Trigonal BaZn2PAs from first principles

BaZn2PAs was modelled from SrZn2PAs (P3m1; itself made from SrZn2P2 by substitution) by replacing Sr by Ba.

PBEsol: plane-wave DFT (VASP), gave the structure
HSE06@PBE: hybrid DFT (GPAW), at the PBEsol geometry
MACE-MPA-0: machine-learned potential, relaxed for itself
r2SCAN: meta-GGA DFT (VASP), at the PBEsol geometry

Computing times, on virtual CPUs of a shared Intel Xeon server
Method | k-points | One run
PBEsol (VASP) | 10×10×5 | not given
r2SCAN (VASP) | 10×10×5 | not given
HSE06@PBE (GPAW) | 5×5×3 | 2.4 min on 2 CPUs
MACE-MPA-0 | n/a | under 1 s on 1 CPU
One run is the wall time to compute the 5-atom cell from scratch, at fixed geometry with those k-points, plus any analysis of its bands, orbitals and charges, which differs between methods.

The formation energy's elemental references include orthorhombic P.

The crystal is trigonal (P3m1). Its primitive cell in POSCAR format:
BaZn2PAs
1.0
4.173 0 0
-2.0865 3.6139 0
0 0 7.4177
P Zn As Ba
1 2 1 1
Direct
0 0 0.7145
0 0 0.3796
0.6667 0.3333 0.6298
0.6667 0.3333 0.2817
0.3333 0.6667 0.9945

Property | Method and value
Band gap (eV) | PBEsol gives 0.37, HSE06@PBE gives 1.09, r2SCAN gives 0.78
Formation energy (eV/atom) | PBEsol gives −0.654, MACE-MPA-0 gives −0.645
Volume per atom (Å³) | PBEsol gives 22.37, MACE-MPA-0 gives 23.74
Bulk modulus (GPa) | MACE-MPA-0 gives 58
Harmonic-mean electron mass (m_e) | PBEsol gives 0.124
Harmonic-mean hole mass (m_e) | PBEsol gives 0.17
Highest TO phonon at Γ (cm⁻¹) | MACE-MPA-0 gives 248

In PBEsol the gap is indirect; the valence edge is mainly As p and P p; the conduction edge is mainly Zn s. In ABINIT, PBEsol gives a band gap of 0.29 eV.

At 0 K, local-orbital PBEsol in the program CP2K finds no imaginary vibration at the zone centre.